Relaxed structures: In3Te2

In In3Te2, a fraction x of the Te atoms was replaced by Se. Every composition used one cell of 15 atoms with 6 of these sites, and the atoms and the lattice relaxed.

In3Te2 (C2/m), relaxed in PBEsol (VASP):
{"group": "C2/m", "cell": {"a": 7.494, "b": 4.346, "c": 9.465, "beta": 105.23}, "sites": [["In", "2a", 0, 0, 0], ["In", "4i", 0.2008, 0, 0.604], ["Te", "4i", 0.0973, 0.5, 0.792]]}

In3Se2 (C2/m), relaxed in PBEsol (VASP):
{"group": "C2/m", "cell": {"a": 7.075, "b": 4.089, "c": 9.293, "beta": 104.89}, "sites": [["In", "2a", 0, 0, 0], ["In", "4i", 0.2043, 0, 0.6148], ["Se", "4i", 0.0963, 0.5, 0.7879]]}
